Relaxed structures: GaAl6Sb4As3

Biaxial strain was applied to GaAl6Sb4As3 in the (0001) plane. Positive strain is tensile. Indices refer to the conventional cell of the ordered crystal (R3m). The atoms and the rest of the lattice relaxed, so that the only stress is the imposed one.

GaAl6Sb4As3 (R3m), relaxed in HSE06 (VASP):
{"group": "R3m", "cell": {"a": 4.212, "c": 72.272}, "sites": [["Al", "3a", 0, 0, 0.0007], ["Al", "3a", 0, 0, 0.1396], ["Al", "3a", 0, 0, 0.2898], ["Al", "3a", 0, 0, 0.4287], ["Al", "3a", 0, 0, 0.7117], ["Al", "3a", 0, 0, 0.8566], ["As", "3a", 0, 0, 0.0349], ["As", "3a", 0, 0, 0.3239], ["As", "3a", 0, 0, 0.4628], ["Ga", "3a", 0, 0, 0.5732], ["Sb", "3a", 0, 0, 0.1765], ["Sb", "3a", 0, 0, 0.6097], ["Sb", "3a", 0, 0, 0.7486], ["Sb", "3a", 0, 0, 0.8934]]}

GaAl6Sb4As3 (R3m), -1.5% biaxial strain in the (0001) plane, relaxed in HSE06 (VASP):
{"group": "R3m", "cell": {"a": 4.149, "c": 73.01}, "sites": [["Al", "3a", 0, 0, 0.0009], ["Al", "3a", 0, 0, 0.1397], ["Al", "3a", 0, 0, 0.29], ["Al", "3a", 0, 0, 0.4289], ["Al", "3a", 0, 0, 0.7118], ["Al", "3a", 0, 0, 0.8568], ["As", "3a", 0, 0, 0.0347], ["As", "3a", 0, 0, 0.3238], ["As", "3a", 0, 0, 0.4626], ["Ga", "3a", 0, 0, 0.5734], ["Sb", "3a", 0, 0, 0.1763], ["Sb", "3a", 0, 0, 0.6095], ["Sb", "3a", 0, 0, 0.7484], ["Sb", "3a", 0, 0, 0.8933]]}

GaAl6Sb4As3 (R3m), -1.5% biaxial strain in the (0001) plane, relaxed in PBEsol (VASP):
{"group": "R3m", "cell": {"a": 4.147, "c": 72.842}, "sites": [["Al", "3a", 0, 0, 0.0008], ["Al", "3a", 0, 0, 0.1397], ["Al", "3a", 0, 0, 0.2899], ["Al", "3a", 0, 0, 0.4289], ["Al", "3a", 0, 0, 0.7118], ["Al", "3a", 0, 0, 0.8569], ["As", "3a", 0, 0, 0.0347], ["As", "3a", 0, 0, 0.3238], ["As", "3a", 0, 0, 0.4627], ["Ga", "3a", 0, 0, 0.5734], ["Sb", "3a", 0, 0, 0.1763], ["Sb", "3a", 0, 0, 0.6094], ["Sb", "3a", 0, 0, 0.7483], ["Sb", "3a", 0, 0, 0.8934]]}

GaAl6Sb4As3 (R3m), -1.5% biaxial strain in the (0001) plane, relaxed in r2SCAN (VASP):
{"group": "R3m", "cell": {"a": 4.152, "c": 72.906}, "sites": [["Al", "3a", 0, 0, 0.0009], ["Al", "3a", 0, 0, 0.1397], ["Al", "3a", 0, 0, 0.29], ["Al", "3a", 0, 0, 0.4289], ["Al", "3a", 0, 0, 0.7118], ["Al", "3a", 0, 0, 0.8568], ["As", "3a", 0, 0, 0.0347], ["As", "3a", 0, 0, 0.3238], ["As", "3a", 0, 0, 0.4626], ["Ga", "3a", 0, 0, 0.5734], ["Sb", "3a", 0, 0, 0.1763], ["Sb", "3a", 0, 0, 0.6096], ["Sb", "3a", 0, 0, 0.7483], ["Sb", "3a", 0, 0, 0.8933]]}

GaAl6Sb4As3 (R3m), +1.5% biaxial strain in the (0001) plane, relaxed in HSE06 (VASP):
{"group": "R3m", "cell": {"a": 4.275, "c": 71.754}, "sites": [["Al", "3a", 0, 0, 0.1436], ["Al", "3a", 0, 0, 0.2884], ["Al", "3a", 0, 0, 0.5715], ["Al", "3a", 0, 0, 0.7104], ["Al", "3a", 0, 0, 0.8605], ["Al", "3a", 0, 0, 0.9994], ["As", "3a", 0, 0, 0.5371], ["As", "3a", 0, 0, 0.6761], ["As", "3a", 0, 0, 0.965], ["Ga", "3a", 0, 0, 0.427], ["Sb", "3a", 0, 0, 0.1065], ["Sb", "3a", 0, 0, 0.2512], ["Sb", "3a", 0, 0, 0.3901], ["Sb", "3a", 0, 0, 0.8233]]}

GaAl6Sb4As3 (R3m), +1.5% biaxial strain in the (0001) plane, relaxed in PBEsol (VASP):
{"group": "R3m", "cell": {"a": 4.273, "c": 71.663}, "sites": [["Al", "3a", 0, 0, 0.1435], ["Al", "3a", 0, 0, 0.2885], ["Al", "3a", 0, 0, 0.5715], ["Al", "3a", 0, 0, 0.7105], ["Al", "3a", 0, 0, 0.8605], ["Al", "3a", 0, 0, 0.9995], ["As", "3a", 0, 0, 0.537], ["As", "3a", 0, 0, 0.676], ["As", "3a", 0, 0, 0.965], ["Ga", "3a", 0, 0, 0.427], ["Sb", "3a", 0, 0, 0.1064], ["Sb", "3a", 0, 0, 0.2513], ["Sb", "3a", 0, 0, 0.3902], ["Sb", "3a", 0, 0, 0.8233]]}

GaAl6Sb4As3 (R3m), +1.5% biaxial strain in the (0001) plane, relaxed in r2SCAN (VASP):
{"group": "R3m", "cell": {"a": 4.278, "c": 71.841}, "sites": [["Al", "3a", 0, 0, 0.0006], ["Al", "3a", 0, 0, 0.1395], ["Al", "3a", 0, 0, 0.2896], ["Al", "3a", 0, 0, 0.4285], ["Al", "3a", 0, 0, 0.7116], ["Al", "3a", 0, 0, 0.8564], ["As", "3a", 0, 0, 0.0349], ["As", "3a", 0, 0, 0.324], ["As", "3a", 0, 0, 0.4629], ["Ga", "3a", 0, 0, 0.573], ["Sb", "3a", 0, 0, 0.1767], ["Sb", "3a", 0, 0, 0.6099], ["Sb", "3a", 0, 0, 0.7487], ["Sb", "3a", 0, 0, 0.8936]]}

GaAl6Sb4As3 (R3m), +3% biaxial strain in the (0001) plane, relaxed in HSE06 (VASP):
{"group": "R3m", "cell": {"a": 4.339, "c": 71.377}, "sites": [["Al", "3a", 0, 0, 0.0005], ["Al", "3a", 0, 0, 0.1395], ["Al", "3a", 0, 0, 0.2894], ["Al", "3a", 0, 0, 0.4284], ["Al", "3a", 0, 0, 0.7116], ["Al", "3a", 0, 0, 0.8562], ["As", "3a", 0, 0, 0.0351], ["As", "3a", 0, 0, 0.324], ["As", "3a", 0, 0, 0.463], ["Ga", "3a", 0, 0, 0.5728], ["Sb", "3a", 0, 0, 0.1769], ["Sb", "3a", 0, 0, 0.61], ["Sb", "3a", 0, 0, 0.749], ["Sb", "3a", 0, 0, 0.8936]]}

GaAl6Sb4As3 (R3m), +3% biaxial strain in the (0001) plane, relaxed in PBEsol (VASP):
{"group": "R3m", "cell": {"a": 4.336, "c": 71.11}, "sites": [["Al", "3a", 0, 0, 0.1437], ["Al", "3a", 0, 0, 0.2886], ["Al", "3a", 0, 0, 0.5716], ["Al", "3a", 0, 0, 0.7107], ["Al", "3a", 0, 0, 0.8606], ["Al", "3a", 0, 0, 0.9996], ["As", "3a", 0, 0, 0.5369], ["As", "3a", 0, 0, 0.6759], ["As", "3a", 0, 0, 0.9649], ["Ga", "3a", 0, 0, 0.4272], ["Sb", "3a", 0, 0, 0.1062], ["Sb", "3a", 0, 0, 0.251], ["Sb", "3a", 0, 0, 0.39], ["Sb", "3a", 0, 0, 0.8231]]}

GaAl6Sb4As3 (R3m), +3% biaxial strain in the (0001) plane, relaxed in r2SCAN (VASP):
{"group": "R3m", "cell": {"a": 4.341, "c": 71.353}, "sites": [["Al", "3a", 0, 0, 0.0005], ["Al", "3a", 0, 0, 0.1394], ["Al", "3a", 0, 0, 0.2894], ["Al", "3a", 0, 0, 0.4284], ["Al", "3a", 0, 0, 0.7115], ["Al", "3a", 0, 0, 0.8563], ["As", "3a", 0, 0, 0.0351], ["As", "3a", 0, 0, 0.324], ["As", "3a", 0, 0, 0.463], ["Ga", "3a", 0, 0, 0.5729], ["Sb", "3a", 0, 0, 0.1769], ["Sb", "3a", 0, 0, 0.61], ["Sb", "3a", 0, 0, 0.7489], ["Sb", "3a", 0, 0, 0.8937]]}

GaAl6Sb4As3 (R3m), +3% biaxial strain in the (0001) plane, other dimensions held, relaxed in HSE06 (VASP):
{"group": "R3m", "cell": {"a": 4.339, "c": 72.273}, "sites": [["Al", "3a", 0, 0, 0.0006], ["Al", "3a", 0, 0, 0.1396], ["Al", "3a", 0, 0, 0.2895], ["Al", "3a", 0, 0, 0.4285], ["Al", "3a", 0, 0, 0.7117], ["Al", "3a", 0, 0, 0.8563], ["As", "3a", 0, 0, 0.035], ["As", "3a", 0, 0, 0.3239], ["As", "3a", 0, 0, 0.4629], ["Ga", "3a", 0, 0, 0.5729], ["Sb", "3a", 0, 0, 0.1768], ["Sb", "3a", 0, 0, 0.6099], ["Sb", "3a", 0, 0, 0.7489], ["Sb", "3a", 0, 0, 0.8936]]}

GaAl6Sb4As3 (R3m), +3% biaxial strain in the (0001) plane, other dimensions held, relaxed in PBEsol (VASP):
{"group": "R3m", "cell": {"a": 4.336, "c": 72.24}, "sites": [["Al", "3a", 0, 0, 0.1436], ["Al", "3a", 0, 0, 0.2884], ["Al", "3a", 0, 0, 0.5715], ["Al", "3a", 0, 0, 0.7106], ["Al", "3a", 0, 0, 0.8605], ["Al", "3a", 0, 0, 0.9995], ["As", "3a", 0, 0, 0.537], ["As", "3a", 0, 0, 0.6761], ["As", "3a", 0, 0, 0.965], ["Ga", "3a", 0, 0, 0.4271], ["Sb", "3a", 0, 0, 0.1063], ["Sb", "3a", 0, 0, 0.2511], ["Sb", "3a", 0, 0, 0.3901], ["Sb", "3a", 0, 0, 0.8232]]}

GaAl6Sb4As3 (R3m), +3% biaxial strain in the (0001) plane, other dimensions held, relaxed in r2SCAN (VASP):
{"group": "R3m", "cell": {"a": 4.341, "c": 72.36}, "sites": [["Al", "3a", 0, 0, 0.0006], ["Al", "3a", 0, 0, 0.1395], ["Al", "3a", 0, 0, 0.2895], ["Al", "3a", 0, 0, 0.4285], ["Al", "3a", 0, 0, 0.7116], ["Al", "3a", 0, 0, 0.8564], ["As", "3a", 0, 0, 0.0349], ["As", "3a", 0, 0, 0.3239], ["As", "3a", 0, 0, 0.4629], ["Ga", "3a", 0, 0, 0.573], ["Sb", "3a", 0, 0, 0.1768], ["Sb", "3a", 0, 0, 0.6099], ["Sb", "3a", 0, 0, 0.7489], ["Sb", "3a", 0, 0, 0.8936]]}
